Relaxed structures: BaMgAgGe2

In BaMgAgGe2, every Mg atom was replaced by Al, Zn or Cd. Each began in the structure of BaMgAgGe2, and the atoms and the lattice relaxed within its symmetry.

BaMgAgGe2 (I-4m2), relaxed in BEEF-vdW (VASP):
{"group": "I-4m2", "cell": {"a": 4.628, "c": 11.5}, "sites": [["Ag", "2c", 0, 0.5, 0.25], ["Ba", "2a", 0, 0, 0], ["Ge", "4e", 0, 0, 0.3872], ["Mg", "2d", 0, 0.5, 0.75]]}

BaAlAgGe2 (I-4m2), relaxed in BEEF-vdW (VASP):
{"group": "I-4m2", "cell": {"a": 4.591, "c": 11.198}, "sites": [["Ag", "2c", 0, 0.5, 0.25], ["Al", "2d", 0, 0.5, 0.75], ["Ba", "2a", 0, 0, 0], ["Ge", "4e", 0, 0, 0.3808]]}

BaAlAgGe2 (I-4m2), relaxed in r2SCAN+D3(BJ) (our DFT code):
{"group": "I-4m2", "cell": {"a": 4.527, "c": 10.841}, "sites": [["Ag", "2c", 0, 0.5, 0.25], ["Al", "2d", 0, 0.5, 0.75], ["Ba", "2a", 0, 0, 0], ["Ge", "4e", 0, 0, 0.3804]]}

BaZnAgGe2 (I-4m2), relaxed in PBEsol (our DFT code):
{"group": "I-4m2", "cell": {"a": 4.479, "c": 10.737}, "sites": [["Ag", "2c", 0, 0.5, 0.25], ["Ba", "2a", 0, 0, 0], ["Ge", "4e", 0, 0, 0.3802], ["Zn", "2d", 0, 0.5, 0.75]]}

BaZnAgGe2 (I-4m2), relaxed in BEEF-vdW (VASP):
{"group": "I-4m2", "cell": {"a": 4.615, "c": 11.057}, "sites": [["Ag", "2c", 0, 0.5, 0.25], ["Ba", "2a", 0, 0, 0], ["Ge", "4e", 0, 0, 0.382], ["Zn", "2d", 0, 0.5, 0.75]]}

BaZnAgGe2 (I-4m2), relaxed in r2SCAN+D3(BJ) (our DFT code):
{"group": "I-4m2", "cell": {"a": 4.506, "c": 10.774}, "sites": [["Ag", "2c", 0, 0.5, 0.25], ["Ba", "2a", 0, 0, 0], ["Ge", "4e", 0, 0, 0.3809], ["Zn", "2d", 0, 0.5, 0.75]]}

BaCdAgGe2 (I-4m2), relaxed in PBEsol (our DFT code):
{"group": "I-4m2", "cell": {"a": 4.56, "c": 11.079}, "sites": [["Ag", "2c", 0, 0.5, 0.25], ["Ba", "2a", 0, 0, 0], ["Cd", "2d", 0, 0.5, 0.75], ["Ge", "4e", 0, 0, 0.3855]]}

BaCdAgGe2 (I-4m2), relaxed in BEEF-vdW (VASP):
{"group": "I-4m2", "cell": {"a": 4.699, "c": 11.467}, "sites": [["Ag", "2c", 0, 0.5, 0.25], ["Ba", "2a", 0, 0, 0], ["Cd", "2d", 0, 0.5, 0.75], ["Ge", "4e", 0, 0, 0.388]]}

BaCdAgGe2 (I-4m2), relaxed in r2SCAN+D3(BJ) (our DFT code):
{"group": "I-4m2", "cell": {"a": 4.592, "c": 11.114}, "sites": [["Ag", "2c", 0, 0.5, 0.25], ["Ba", "2a", 0, 0, 0], ["Cd", "2d", 0, 0.5, 0.75], ["Ge", "4e", 0, 0, 0.3867]]}

BaAlAgGe2 (I-4m2), held on the lattice of BaMgAgGe2, relaxed in r2SCAN (our DFT code):
{"group": "I-4m2", "cell": {"a": 4.585, "c": 11.24}, "sites": [["Ag", "2c", 0, 0.5, 0.25], ["Al", "2d", 0, 0.5, 0.75], ["Ba", "2a", 0, 0, 0], ["Ge", "4e", 0, 0, 0.3795]]}

BaAlAgGe2 (I-4m2), held on the lattice of BaMgAgGe2, relaxed in PBEsol (our DFT code):
{"group": "I-4m2", "cell": {"a": 4.524, "c": 11.173}, "sites": [["Ag", "2c", 0, 0.5, 0.25], ["Al", "2d", 0, 0.5, 0.75], ["Ba", "2a", 0, 0, 0], ["Ge", "4e", 0, 0, 0.3798]]}

BaAlAgGe2 (I-4m2), held on the lattice of BaMgAgGe2, relaxed in BEEF-vdW (VASP):
{"group": "I-4m2", "cell": {"a": 4.628, "c": 11.501}, "sites": [["Ag", "2c", 0, 0.5, 0.25], ["Al", "2d", 0, 0.5, 0.75], ["Ba", "2a", 0, 0, 0], ["Ge", "4e", 0, 0, 0.3803]]}

BaAlAgGe2 (I-4m2), held on the lattice of BaMgAgGe2, relaxed in r2SCAN+D3(BJ) (our DFT code):
{"group": "I-4m2", "cell": {"a": 4.552, "c": 11.173}, "sites": [["Ag", "2c", 0, 0.5, 0.25], ["Al", "2d", 0, 0.5, 0.75], ["Ba", "2a", 0, 0, 0], ["Ge", "4e", 0, 0, 0.3799]]}
